Relaxed structures: Ti2AlN

The amount of Pt in Ti2AlN was varied, by putting it in place of one Al atom in cells of 72, 32 and 16 atoms. In each cell the atoms and the lattice relaxed.

Ti2AlN (P63/mmc), relaxed in optB88-vdW (VASP):
{"group": "P6_3/mmc", "cell": {"a": 2.996, "c": 13.586}, "sites": [["Al", "2c", "1/3", "2/3", 0.25], ["N", "2a", 0, 0, 0], ["Ti", "4f", "1/3", "2/3", 0.5857]]}

Ti2AlN (P63/mmc), relaxed in LAK (VASP):
{"group": "P6_3/mmc", "cell": {"a": 3.003, "c": 13.713}, "sites": [["Al", "2c", "1/3", "2/3", 0.25], ["N", "2a", 0, 0, 0], ["Ti", "4f", "1/3", "2/3", 0.5864]]}

Pt substituting for Al in Ti2AlN (P63/mmc), 5.56% Pt, relaxed in r2SCAN (our DFT code):
{"group": "P-6m2", "cell": {"a": 8.931, "c": 13.622}, "sites": [["Al", "1c", "1/3", "2/3", 0], ["Al", "1e", "2/3", "1/3", 0], ["Al", "3k", 0.111, 0.2221, 0.5], ["Al", "3k", 0.1119, 0.5559, 0.5], ["Al", "3k", 0.4444, 0.2222, 0.5], ["Al", "6l", 0.3248, 0.0023, 0], ["N", "6n", 0.2225, 0.4449, 0.2492], ["N", "6n", 0.2232, 0.1116, 0.2501], ["N", "6n", 0.5554, 0.1108, 0.2504], ["Pt", "1a", 0, 0, 0], ["Ti", "2g", 0, 0, 0.3357], ["Ti", "2h", "1/3", "2/3", 0.3343], ["Ti", "2i", "2/3", "1/3", 0.3359], ["Ti", "6n", 0.1102, 0.5551, 0.1631], ["Ti", "6n", 0.1106, 0.2212, 0.1667], ["Ti", "6n", 0.4454, 0.2227, 0.1656], ["Ti", "12o", 0.0001, 0.3337, 0.3358]]}

Pt substituting for Al in Ti2AlN (P63/mmc), 5.56% Pt, relaxed in PBEsol (our DFT code):
{"group": "P-6m2", "cell": {"a": 8.891, "c": 13.539}, "sites": [["Al", "1c", "1/3", "2/3", 0], ["Al", "1e", "2/3", "1/3", 0], ["Al", "3k", 0.1111, 0.2222, 0.5], ["Al", "3k", 0.112, 0.556, 0.5], ["Al", "3k", 0.4443, 0.2222, 0.5], ["Al", "6l", 0.3247, 0.0025, 0], ["N", "6n", 0.2225, 0.4449, 0.2493], ["N", "6n", 0.2233, 0.1116, 0.2503], ["N", "6n", 0.5554, 0.1108, 0.2504], ["Pt", "1a", 0, 0, 0], ["Ti", "2g", 0, 0, 0.3352], ["Ti", "2h", "1/3", "2/3", 0.3338], ["Ti", "2i", "2/3", "1/3", 0.3353], ["Ti", "6n", 0.1102, 0.5551, 0.1638], ["Ti", "6n", 0.1103, 0.2207, 0.167], ["Ti", "6n", 0.4453, 0.2226, 0.1661], ["Ti", "12o", 0.0002, 0.3337, 0.3352]]}

Pt substituting for Al in Ti2AlN (P63/mmc), 5.56% Pt, relaxed in r2SCAN+SOC (our DFT code):
{"group": "P-6m2", "cell": {"a": 8.93, "c": 13.623}, "sites": [["Al", "1c", "1/3", "2/3", 0], ["Al", "1e", "2/3", "1/3", 0], ["Al", "3k", 0.111, 0.2221, 0.5], ["Al", "3k", 0.1119, 0.5559, 0.5], ["Al", "3k", 0.4444, 0.2222, 0.5], ["Al", "6l", 0.3251, 0.0024, 0], ["N", "6n", 0.2225, 0.4449, 0.2492], ["N", "6n", 0.2232, 0.1116, 0.25], ["N", "6n", 0.5554, 0.1108, 0.2504], ["Pt", "1a", 0, 0, 0], ["Ti", "2g", 0, 0, 0.3357], ["Ti", "2h", "1/3", "2/3", 0.3343], ["Ti", "2i", "2/3", "1/3", 0.3359], ["Ti", "6n", 0.1102, 0.5551, 0.1631], ["Ti", "6n", 0.1106, 0.2211, 0.1666], ["Ti", "6n", 0.4455, 0.2227, 0.1656], ["Ti", "12o", 0.0001, 0.3337, 0.3358]]}

Pt substituting for Al in Ti2AlN (P63/mmc), 5.56% Pt, relaxed in HSE06 (our DFT code):
{"group": "P-6m2", "cell": {"a": 8.897, "c": 13.552}, "sites": [["Al", "1c", "1/3", "2/3", 0], ["Al", "1e", "2/3", "1/3", 0], ["Al", "3k", 0.1109, 0.2219, 0.5], ["Al", "3k", 0.1117, 0.5559, 0.5], ["Al", "3k", 0.4446, 0.2223, 0.5], ["Al", "6l", 0.3235, 0.0022, 0], ["N", "6n", 0.2225, 0.4451, 0.2492], ["N", "6n", 0.2234, 0.1117, 0.25], ["N", "6n", 0.5554, 0.1108, 0.2504], ["Pt", "1a", 0, 0, 0], ["Ti", "2g", 0, 0, 0.3354], ["Ti", "2h", "1/3", "2/3", 0.3341], ["Ti", "2i", "2/3", "1/3", 0.3356], ["Ti", "6n", 0.1101, 0.555, 0.1634], ["Ti", "6n", 0.1108, 0.2216, 0.1674], ["Ti", "6n", 0.4454, 0.2227, 0.166], ["Ti", "12o", 0.3336, 0, 0.3357]]}

Pt substituting for Al in Ti2AlN (P63/mmc), 12.5% Pt, relaxed in r2SCAN (our DFT code):
{"group": "P-6m2", "cell": {"a": 5.95, "c": 13.608}, "sites": [["Al", "1f", "2/3", "1/3", 0.5], ["Al", "3j", 0.5038, 0.0076, 0], ["Al", "3k", 0.1668, 0.3336, 0.5], ["N", "2h", "1/3", "2/3", 0.2492], ["N", "6n", 0.3341, 0.1671, 0.2494], ["Pt", "1a", 0, 0, 0], ["Ti", "2g", 0, 0, 0.3348], ["Ti", "2i", "2/3", "1/3", 0.1664], ["Ti", "6n", 0.0004, 0.5002, 0.336], ["Ti", "6n", 0.1666, 0.3332, 0.1646]]}

Pt substituting for Al in Ti2AlN (P63/mmc), 12.5% Pt, relaxed in PBEsol (our DFT code):
{"group": "P-6m2", "cell": {"a": 5.921, "c": 13.529}, "sites": [["Al", "1f", "2/3", "1/3", 0.5], ["Al", "3j", 0.5037, 0.0073, 0], ["Al", "3k", 0.1669, 0.3339, 0.5], ["N", "2h", "1/3", "2/3", 0.2493], ["N", "6n", 0.3342, 0.1671, 0.2497], ["Pt", "1a", 0, 0, 0], ["Ti", "2g", 0, 0, 0.3343], ["Ti", "2i", "2/3", "1/3", 0.1666], ["Ti", "6n", 0.0003, 0.5001, 0.3352], ["Ti", "6n", 0.1662, 0.3324, 0.1651]]}

Pt substituting for Al in Ti2AlN (P63/mmc), 12.5% Pt, relaxed in r2SCAN+SOC (our DFT code):
{"group": "P-6m2", "cell": {"a": 5.949, "c": 13.607}, "sites": [["Al", "1f", "2/3", "1/3", 0.5], ["Al", "3j", 0.5037, 0.0074, 0], ["Al", "3k", 0.1668, 0.3336, 0.5], ["N", "2h", "1/3", "2/3", 0.2492], ["N", "6n", 0.3341, 0.167, 0.2494], ["Pt", "1a", 0, 0, 0], ["Ti", "2g", 0, 0, 0.3348], ["Ti", "2i", "2/3", "1/3", 0.1664], ["Ti", "6n", 0.0004, 0.5002, 0.336], ["Ti", "6n", 0.1665, 0.3331, 0.1645]]}

Pt substituting for Al in Ti2AlN (P63/mmc), 12.5% Pt, relaxed in HSE06 (our DFT code):
{"group": "P-6m2", "cell": {"a": 5.929, "c": 13.532}, "sites": [["Al", "1f", "2/3", "1/3", 0.5], ["Al", "3j", 0.5038, 0.0076, 0], ["Al", "3k", 0.1669, 0.3338, 0.5], ["N", "2h", "1/3", "2/3", 0.2492], ["N", "6n", 0.3345, 0.1672, 0.2494], ["Pt", "1a", 0, 0, 0], ["Ti", "2g", 0, 0, 0.3344], ["Ti", "2i", "2/3", "1/3", 0.167], ["Ti", "6n", 0.0003, 0.5001, 0.3361], ["Ti", "6n", 0.1668, 0.3336, 0.1653]]}

Pt substituting for Al in Ti2AlN (P63/mmc), 25% Pt, relaxed in r2SCAN (our DFT code):
16
Lattice="2.9746 0 0 -1.4873 2.5761 0 0 0 27.0547" pbc="T T T"
N 0 0 0.075
Ti 1.487 0.859 1.232
Pt 0 1.717 3.382
Ti 1.487 0.859 5.532
N 0 0 6.688
Ti 0 1.717 7.864
Al 1.487 0.859 10.096
Ti 0 1.717 12.335
N 0 0 13.502
Ti 1.487 0.859 14.668
Al 0 1.717 16.909
Ti 1.487 0.859 19.15
N 0 0 20.316
Ti 0 1.717 21.483
Al 1.487 0.859 23.722
Ti 0 1.717 25.954

Pt substituting for Al in Ti2AlN (P63/mmc), 25% Pt, relaxed in PBEsol (our DFT code):
16
Lattice="2.9582 0 0 -1.4791 2.5618 0 0 0 26.9085" pbc="T T T"
N 0 0 0.067
Ti 1.479 0.854 1.218
Pt 0 1.708 3.364
Ti 1.479 0.854 5.509
N 0 0 6.66
Ti 0 1.708 7.815
Al 1.479 0.854 10.042
Ti 0 1.708 12.275
N 0 0 13.429
Ti 1.479 0.854 14.582
Al 0 1.708 16.818
Ti 1.479 0.854 19.054
N 0 0 20.206
Ti 0 1.708 21.36
Al 1.479 0.854 23.593
Ti 0 1.708 25.82

Pt substituting for Al in Ti2AlN (P63/mmc), 25% Pt, relaxed in optB88-vdW (VASP):
16
Lattice="2.9916 0 0 -1.4958 2.5908 0 0 0 27.0389" pbc="T T T"
N 0 0 0.06
Ti 1.496 0.864 1.221
Pt 0 1.727 3.38
Ti 1.496 0.864 5.538
N 0 0 6.7
Ti 0 1.727 7.871
Al 1.496 0.864 10.097
Ti 0 1.727 12.33
N 0 0 13.498
Ti 1.496 0.864 14.664
Al 0 1.727 16.899
Ti 1.496 0.864 19.135
N 0 0 20.301
Ti 0 1.727 21.468
Al 1.496 0.864 23.702
Ti 0 1.727 25.927

Pt substituting for Al in Ti2AlN (P63/mmc), 25% Pt, relaxed in r2SCAN+SOC (our DFT code):
16
Lattice="2.9743 0 0 -1.4871 2.5758 0 0 0 27.0542" pbc="T T T"
N 0 0 0.077
Ti 1.487 0.859 1.234
Pt 0 1.717 3.382
Ti 1.487 0.859 5.529
N 0 0 6.687
Ti 0 1.717 7.862
Al 1.487 0.859 10.095
Ti 0 1.717 12.334
N 0 0 13.501
Ti 1.487 0.859 14.667
Al 0 1.717 16.909
Ti 1.487 0.859 19.15
N 0 0 20.316
Ti 0 1.717 21.484
Al 1.487 0.859 23.723
Ti 0 1.717 25.955

Pt substituting for Al in Ti2AlN (P63/mmc), 25% Pt, relaxed in HSE06 (our DFT code):
16
Lattice="2.9641 0 0 -1.4821 2.567 0 0 0 26.9076" pbc="T T T"
N 0 0 0.082
Ti 1.482 0.856 1.23
Pt 0 1.711 3.363
Ti 1.482 0.856 5.497
N 0 0 6.644
Ti 0 1.711 7.812
Al 1.482 0.856 10.034
Ti 0 1.711 12.266
N 0 0 13.424
Ti 1.482 0.856 14.579
Al 0 1.711 16.817
Ti 1.482 0.856 19.056
N 0 0 20.21
Ti 0 1.711 21.368
Al 1.482 0.856 23.6
Ti 0 1.711 25.823
